Crystal record: ScB5As6 (Amm2)

This crystal was modelled from AlB5N6 (Amm2; itself made from BN by substitution) by replacing N by As, then replacing Al by Sc.

We optimised the atoms and lattice with plane-wave rev-vdW-DF2 in VASP, keeping the symmetry.

Computing times, on virtual CPUs of a shared server
Method | k-points | One run
rev-vdW-DF2 (VASP) | 10×10×5 | 2.7 min on 6 CPUs
r2SCAN+rVV10 (VASP) | 10×10×5 | 8.5 min on 4 CPUs
One run is the wall time to compute the 12-atom cell from scratch, at fixed geometry with those k-points, plus any analysis of its bands, orbitals and charges, which differs between methods.

An atom moved by 1.0 Å as the cell relaxed, so its bonds may not be those that it was built with. The cell's proportions changed by 65% as it relaxed. A machine-learned potential finds that this structure, once disturbed, distorts and gains at least 305 meV per atom. The density of states is a broadened average over interpolated bands, and can be 20% or more from the value at the Fermi level itself.

The crystal is orthorhombic (Amm2). Its primitive cell in POSCAR format:
ScB5As6
1.0
0 3.4215 0
0 -1.7107 -11.0363
-5.1143 0 0
B As Sc
5 6 1
Direct
0.0204 0.0407 0.5
0.9714 0.9427 0
0.3778 0.7556 0.5
0.3346 0.6693 0
0.6566 0.3132 0.5
0.4243 0.8486 0
0.9284 0.8568 0.5
0.7867 0.5734 0
0.2083 0.4166 0.5
0.0616 0.1232 0
0.5685 0.137 0.5
0.6614 0.3229 0

Property | rev-vdW-DF2
Formation energy (eV/atom) | 0.456
Volume per atom (Å³) | 16.09
Density of states within 0.4 eV of E_F (states/eV per atom) | 0.36

It has no band gap in rev-vdW-DF2, and the states at the Fermi level are mainly As p, Sc d and B p. The tight-binding model GFN1-xTB disagrees on the volume per atom, giving 13.41 Å³.

In rev-vdW-DF2 it is unstable against its elements.